Trigonal Ga4P2AsSb from first principles

The starting structure is that of GaP (P6_3mc), with 1/4 of the P replaced by As and 1/4 of the P replaced by Sb in one ordered arrangement.

How was it computed?
PBE: plane-wave DFT (VASP), gave the structure
MACE-MPA-0: machine-learned potential, relaxed for itself

Computing times, on virtual CPUs of a shared server
Method | k-points | One run
PBE (VASP) | 8×8×2 | not given
rSCAN (GPAW) | 8×8×2 | 3.7 min on 8 CPUs
MACE-MPA-0 | n/a | under 1 s on 1 CPU
One run is the wall time to compute the 8-atom cell from scratch, at fixed geometry with those k-points, plus any analysis of its bands, orbitals and charges, which differs between methods.

The formation energy's elemental references include orthorhombic P.

What does the calculation predict?
Method | Formation energy (eV/atom) | Bulk modulus (GPa)
PBE | −0.271 | 61
MACE-MPA-0 | −0.295 | 65

What is known of its stability?
At 0 K, PBE finds no imaginary vibration at the zone centre.

Where are the atoms?
The crystal is trigonal (P3m1). Its primitive cell in POSCAR format:
Ga4P2AsSb
1.0
2.0237 -3.5052 0
-4.0474 0 0
0 0 -13.3763
P Ga As Sb
2 4 1 1
Direct
0.6667 0.3333 0.5552
0.6667 0.3333 0.0703
0.6667 0.3333 0.7333
0.3333 0.6667 0.0155
0.6667 0.3333 0.25
0.3333 0.6667 0.4999
0.3333 0.6667 0.3131
0.3333 0.6667 0.8147